Relaxed structures: In2S3

In In2S3, one S atom in 18 (site 1 of 3) was replaced by P, Se or Bi. All runs used one cell of 30 atoms, in which the atoms and the lattice relaxed.

In2S3 (P-1), relaxed in PBEsol:
{"group": "P-1", "cell": {"a": 3.893, "b": 6.38, "c": 9.435, "alpha": 75.76, "beta": 89.9, "gamma": 89.94}, "sites": [["In", "2i", 0.2502, 0.2549, 0.4778], ["In", "2i", 0.2507, 0.1778, 0.8736], ["S", "2i", 0.2495, 0.5073, 0.6626], ["S", "2i", 0.2501, 0.7681, 0.9693], ["S", "2i", 0.2505, 0.9449, 0.3503]]}

P substituting for S (site 1 of 3) in In2S3 (P-1), 1 in 18, spin-polarized, relaxed in PBEsol:
30
Lattice="6.3202 -3.8367 -0.0502 -4.3271 0.0527 -9.0919 6.416 7.86 -0.1457" pbc="T T T"
S 0.664 -0.858 -8.868
S 0.385 2.929 -8.867
S 6.787 3.211 -8.938
In 3.132 -0.858 -8.221
In 2.885 6.959 -8.034
In 2.788 3.06 -7.94
S 4.637 6.873 -6.195
P 4.529 -0.835 -6.129
S 4.599 3.058 -6.147
S 8.089 4.961 -6.063
S 1.734 1.091 -5.984
S 1.76 4.914 -6.014
In -0.598 1.027 -4.858
In 5.783 1.087 -4.94
In 5.834 4.944 -4.873
In 8.986 3.07 -4.481
In 2.591 -0.903 -4.356
In 2.63 2.998 -4.37
S 0.325 -0.868 -3.275
S 6.715 2.97 -3.337
S 6.685 -0.849 -3.248
S 3.771 -2.847 -3.063
S 3.804 1.058 -3.105
S 3.864 4.968 -3.139
In 5.544 -2.879 -1.26
In 5.589 1.003 -1.316
In 5.295 4.922 -1.084
S 1.628 0.842 -0.381
S 7.962 1.181 -0.417
S 7.741 4.909 -0.415

Se substituting for S (site 1 of 3) in In2S3 (P-1), 1 in 18, relaxed in PBEsol:
30
Lattice="6.4038 -3.9161 -0.1868 -4.2026 -0.0075 -9.093 6.3983 7.8196 -0.176" pbc="T T T"
S 6.914 2.838 -9.109
S 0.548 -0.957 -8.891
S 0.638 2.946 -8.921
In 3.002 -1.008 -8.199
In 3.082 2.899 -8.148
In 2.922 6.831 -8.008
Se 4.817 -0.992 -6.327
S 8.213 4.844 -6.268
S 4.719 2.932 -6.234
S 4.734 6.853 -6.213
S 1.821 0.976 -6.057
S 1.816 4.939 -6.046
In 5.97 4.893 -5.006
In 6.008 1.024 -4.921
In -0.37 0.929 -4.72
In 9.144 2.931 -4.657
In 2.749 -0.986 -4.555
In 2.721 2.939 -4.523
S 6.908 -0.966 -3.469
S 6.893 2.976 -3.442
S 0.538 -1.038 -3.29
S 3.965 -2.933 -3.244
S 3.941 0.979 -3.249
S 3.955 4.88 -3.249
In 5.419 0.987 -1.263
In 5.518 4.879 -1.308
In 5.31 -2.962 -1.172
S 7.852 0.964 -0.567
S 7.893 4.932 -0.436
S 1.351 0.912 -0.345

Bi substituting for S (site 1 of 3) in In2S3 (P-1), 1 in 18, relaxed in PBEsol:
30
Lattice="6.4335 -3.8694 -0.4934 -3.9409 -0.2501 -9.3123 6.5471 7.8996 -0.2261" pbc="T T T"
S 6.997 2.645 -9.51
S 0.586 -1.298 -9.289
S 0.59 2.63 -9.13
In 3.096 -1.483 -8.694
In 3.269 2.467 -8.363
In 3.121 6.478 -8.147
Bi 5.334 -0.743 -7.104
S 8.595 4.874 -6.775
S 2.215 1.013 -6.462
S 5.105 2.969 -6.485
S 5.075 6.855 -6.485
S 2.128 4.952 -6.2
In 6.437 4.977 -5.324
In 9.627 2.993 -5.174
In 3.091 -1.074 -5.022
In 6.533 1.214 -5.034
In -0.037 1.014 -4.895
In 3.154 2.944 -4.79
S 7.472 -0.919 -3.932
S 7.506 3.158 -3.79
S 4.331 -2.968 -3.689
S 0.965 -0.972 -3.71
S 4.348 0.909 -3.604
S 4.434 4.887 -3.47
In 5.024 -3.066 -1.353
In 5.135 0.97 -1.295
In 5.207 4.871 -1.144
S 7.582 0.954 -0.815
S 1.048 0.644 -0.367
S 7.627 4.806 -0.425

Bi substituting for S (site 1 of 3) in In2S3 (P-1), 1 in 18, relaxed in r2SCAN:
30
Lattice="6.5031 -3.8913 -0.6719 -3.7788 -0.3257 -9.4311 6.626 7.9584 -0.3137" pbc="T T T"
S 7.271 2.541 -9.933
S 0.746 -1.422 -9.605
S 0.738 2.531 -9.432
In 3.253 -1.632 -8.884
In 3.423 2.35 -8.569
In 3.36 6.331 -8.371
Bi 5.522 -0.853 -7.312
S 2.163 -2.969 -6.702
S 5.28 2.978 -6.707
S 5.24 6.867 -6.679
S 2.322 1.044 -6.611
S 2.266 4.999 -6.357
In 9.863 3.033 -5.543
In 6.647 5.024 -5.517
In 6.742 1.216 -5.324
In 3.232 -1.038 -5.2
In 3.34 2.988 -4.983
In 0.121 1.055 -4.838
S 7.778 3.156 -4.089
S 4.497 -2.988 -3.899
S 1.147 -0.978 -3.804
S 4.563 0.929 -3.814
S 4.637 4.934 -3.652
S 1.28 3.009 -3.526
In 5.054 -3.124 -1.522
In 5.162 0.944 -1.443
In 5.227 4.857 -1.27
S 7.595 0.9 -0.874
S 7.654 4.754 -0.523
S 1.003 0.618 -0.282
